Computed properties of BiSb3Te4S2 (Pm)

BiSb3Te4S2 was derived from Bi2Te2S (R-3m) by replacing 75% of the Bi by Sb in an ordered pattern.

r2SCAN+D3(BJ): meta-GGA DFT (our DFT code), gave the structure
HSE06+D3(BJ): hybrid DFT (VASP), relaxed for itself
rVV10: plane-wave DFT (our DFT code), relaxed for itself

Computing times, on virtual CPUs of a shared AMD EPYC server
Method | k-points | One run
r2SCAN+D3(BJ) (our DFT code) | 6×4×3 | 2.1 min on 1 CPU
rVV10 (our DFT code) | 6×4×3 | 91 s on 1 CPU
r2SCAN+D4 (VASP) | 6×4×3 | not given
MGGAC (VASP) | 6×4×3 | not given
HSE06+D3(BJ) (VASP) | 4×2×2 | not given
One run is the wall time to compute the 10-atom cell from scratch, at fixed geometry with those k-points, plus any analysis of its bands, orbitals and charges, which differs between methods. Semilocal runs correct the energies, forces and stresses of HSE06+D3(BJ) (VASP) for a coarse k-mesh, and a single run's time leaves them out.

Spin-orbit coupling is left out of the properties listed below, though the crystal holds Bi, Sb and Te. The formation energy's elemental references include the S8 molecule. HSE06+D3(BJ) (VASP): In tests on layered crystals, this functional made a layer's own lattice about 1% too small, and put the layers about 3% too close. The HSE06+D3(BJ) k-mesh is coarse, which can put its gap about 0.05 eV off.

data_BiSb3Te4S2
_symmetry_space_group_name_H-M 'Pm'
_symmetry_Int_Tables_number 6
_cell_length_a 7.248
_cell_length_b 4.176
_cell_length_c 10.323
_cell_angle_alpha 90
_cell_angle_beta 103.54
_cell_angle_gamma 90
loop_
_atom_site_label
_atom_site_fract_x
_atom_site_fract_y
_atom_site_fract_z
S1 0.0061 0 0.0053
S2 0.4982 0.5 0.0007
Te1 0.7814 0 0.3415
Te2 0.2803 0.5 0.3385
Te3 0.2256 0 0.6552
Te4 0.7112 0.5 0.6577
Bi1 0.1127 0.5 0.836
Sb1 0.6051 0 0.8293
Sb2 0.8917 0.5 0.1714
Sb3 0.3877 0 0.1644

Property | r2SCAN+D3(BJ) | HSE06+D3(BJ) | rVV10
Band gap (eV) | 0.38 | 0.25 | 0.06
Formation energy (eV/atom) | −0.249 | −0.243 | −0.248
Volume per atom (Å³) | 30.38 | 28.00 | 31.50
Bulk modulus (GPa) | n/a | n/a | 34

In r2SCAN+D3(BJ) the gap is direct in this ordered cell; the valence edge is mainly Te p. MGGAC in the program VASP disagrees on the band gap, giving 0.72 eV.

At 0 K, r2SCAN+D3(BJ) finds no imaginary vibration at the zone centre.